Relaxed structures: AgCu8In3

One point defect at a time was put into AgCu8In3: Cu vacancy (site 2 of 4); Cu vacancy (site 4 of 4); In vacancy (next to 12 Cu and 4 In). The perfect cell has 36 atoms. Its lattice was held, and the atoms relaxed.

AgCu8In3 (P3m1), relaxed in r2SCAN:
{"group": "P3m1", "cell": {"a": 5.004, "c": 7.916}, "sites": [["Ag", "1b", "1/3", "2/3", 0.553], ["Cu", "1a", 0, 0, 0.4979], ["Cu", "1a", 0, 0, 0.9997], ["Cu", "3d", 0.1696, 0.3392, 0.2483], ["Cu", "3d", 0.3364, 0.1682, 0.749], ["In", "1b", "1/3", "2/3", 0.924], ["In", "1c", "2/3", "1/3", 0.0628], ["In", "1c", "2/3", "1/3", 0.4484]]}

AgCu8In3 (P3m1), relaxed in PBEsol:
{"group": "P3m1", "cell": {"a": 4.975, "c": 7.887}, "sites": [["Ag", "1b", "1/3", "2/3", 0.4473], ["Cu", "1a", 0, 0, 0.5021], ["Cu", "1a", 0, 0, 0.9999], ["Cu", "3d", 0.1697, 0.3394, 0.7515], ["Cu", "3d", 0.3364, 0.1682, 0.2511], ["In", "1b", "1/3", "2/3", 0.0771], ["In", "1c", "2/3", "1/3", 0.5509], ["In", "1c", "2/3", "1/3", 0.9372]]}

A neutral Cu vacancy (site 2 of 4) in AgCu8In3 (P3m1), 36-atom cell, relaxed in r2SCAN:
{"group": "P31m", "cell": {"a": 8.667, "c": 7.916}, "sites": [["Ag", "3c", 0, 0.3335, 0.447], ["Cu", "1a", 0, 0, 0.9997], ["Cu", "2b", "1/3", "2/3", 0.0005], ["Cu", "2b", "1/3", "2/3", 0.5026], ["Cu", "3c", 0, 0.1658, 0.7438], ["Cu", "3c", 0, 0.8351, 0.256], ["Cu", "6d", 0.1641, 0.4946, 0.7516], ["Cu", "6d", 0.1657, 0.6697, 0.2519], ["In", "3c", 0, 0.333, 0.0782], ["In", "3c", 0, 0.6667, 0.9357], ["In", "3c", 0, 0.671, 0.5521]]}

A neutral Cu vacancy (site 2 of 4) in AgCu8In3 (P3m1), 36-atom cell, relaxed in PBEsol:
{"group": "P31m", "cell": {"a": 8.617, "c": 7.887}, "sites": [["Ag", "3c", 0, 0.3346, 0.447], ["Cu", "1a", 0, 0, 0.9988], ["Cu", "2b", "1/3", "2/3", 0.0002], ["Cu", "2b", "1/3", "2/3", 0.5028], ["Cu", "3c", 0, 0.1657, 0.7419], ["Cu", "3c", 0, 0.8354, 0.2571], ["Cu", "6d", 0.164, 0.4945, 0.7516], ["Cu", "6d", 0.1657, 0.6698, 0.252], ["In", "3c", 0, 0.3329, 0.0793], ["In", "3c", 0, 0.6669, 0.9359], ["In", "3c", 0, 0.6716, 0.5516]]}

A neutral Cu vacancy (site 4 of 4) in AgCu8In3 (P3m1), 36-atom cell, relaxed in r2SCAN:
35
Lattice="0 0 7.9155 0 8.6674 0 -7.5062 4.3337 0" pbc="T T T"
In -5.013 5.783 0.506
In -7.495 10.123 0.496
In -2.506 10.097 0.496
Cu -0.02 1.479 1.965
Cu -3.773 3.603 1.969
Cu -1.253 3.613 1.955
Cu -2.504 5.799 1.969
Cu -6.295 7.945 1.965
Cu -3.73 7.933 1.97
Cu -1.265 7.935 1.962
Cu -5.003 10.129 1.962
Cu -6.233 12.265 1.97
In -2.504 1.463 3.547
In -0.017 5.77 3.547
In -4.978 5.763 3.587
Cu -7.483 4.346 3.946
Cu -5.003 8.641 3.946
Cu -2.547 4.359 3.991
Ag -0.003 2.891 4.386
Ag -2.496 7.223 4.381
Ag -5.001 11.551 4.381
Cu -2.494 2.879 5.936
Cu -6.207 5.059 5.932
Cu -1.238 5.054 5.936
Cu -4.983 7.179 5.932
Cu -6.248 9.407 5.927
Cu -3.733 9.391 5.925
Cu -1.263 9.375 5.927
Cu -7.497 11.539 5.925
In -4.971 2.927 7.29
In -0.008 2.894 7.311
In -2.518 7.175 7.29
Cu -7.484 4.341 7.904
Cu -2.583 4.38 7.858
Cu -4.999 8.644 7.904

A neutral Cu vacancy (site 4 of 4) in AgCu8In3 (P3m1), 36-atom cell, relaxed in PBEsol:
35
Lattice="0 0 7.887 0 8.617 0 -7.4625 4.3085 0" pbc="T T T"
In -4.985 5.75 0.506
In -2.491 10.037 0.493
In -7.45 10.064 0.493
Cu -0.02 1.472 1.96
Cu -6.196 3.576 1.963
Cu -3.75 3.58 1.964
Cu -1.247 3.592 1.953
Cu -2.488 5.767 1.964
Cu -6.259 7.898 1.96
Cu -3.708 7.886 1.963
Cu -1.258 7.888 1.956
Cu -4.973 10.071 1.956
In -2.487 1.457 3.539
In -0.018 5.734 3.539
In -4.946 5.728 3.585
Cu -7.438 4.322 3.933
Cu -4.974 8.589 3.933
Cu -2.544 4.341 3.981
Ag -0.001 2.873 4.369
Ag -2.478 7.187 4.36
Ag -4.976 11.478 4.36
Cu -2.483 2.865 5.914
Cu -6.164 5.025 5.912
Cu -1.235 5.026 5.914
Cu -4.946 7.135 5.912
Cu -6.214 9.349 5.905
Cu -3.712 9.336 5.902
Cu -1.253 9.324 5.905
Cu -7.454 11.472 5.902
In -4.939 2.912 7.25
In -0.008 2.877 7.275
In -2.504 7.129 7.25
Cu -2.573 4.358 7.834
Cu -7.442 4.315 7.879
Cu -4.971 8.596 7.879

A neutral In vacancy (next to 12 Cu and 4 In) in AgCu8In3 (P3m1), 36-atom cell, relaxed in r2SCAN:
{"group": "P31m", "cell": {"a": 8.667, "c": 7.916}, "sites": [["Ag", "3c", 0, 0.6679, 0.4411], ["Cu", "3c", 0, 0.1642, 0.2601], ["Cu", "3c", 0, 0.3335, 0.0015], ["Cu", "3c", 0, 0.3399, 0.5032], ["Cu", "3c", 0, 0.5045, 0.7555], ["Cu", "6d", 0.1658, 0.8309, 0.7493], ["Cu", "6d", 0.1679, 0.502, 0.2494], ["In", "1a", 0, 0, 0.5818], ["In", "2b", "1/3", "2/3", 0.5516], ["In", "2b", "1/3", "2/3", 0.9423], ["In", "3c", 0, 0.6998, 0.0615]]}

A neutral In vacancy (next to 12 Cu and 4 In) in AgCu8In3 (P3m1), 36-atom cell, relaxed in PBEsol:
{"group": "P31m", "cell": {"a": 8.617, "c": 7.887}, "sites": [["Ag", "3c", 0, 0.6678, 0.4413], ["Cu", "3c", 0, 0.1644, 0.2607], ["Cu", "3c", 0, 0.3331, 0.001], ["Cu", "3c", 0, 0.3402, 0.5031], ["Cu", "3c", 0, 0.5045, 0.7554], ["Cu", "6d", 0.1656, 0.8309, 0.749], ["Cu", "6d", 0.1675, 0.5024, 0.2494], ["In", "1a", 0, 0, 0.5809], ["In", "2b", "1/3", "2/3", 0.5512], ["In", "2b", "1/3", "2/3", 0.9426], ["In", "3c", 0, 0.7, 0.0624]]}
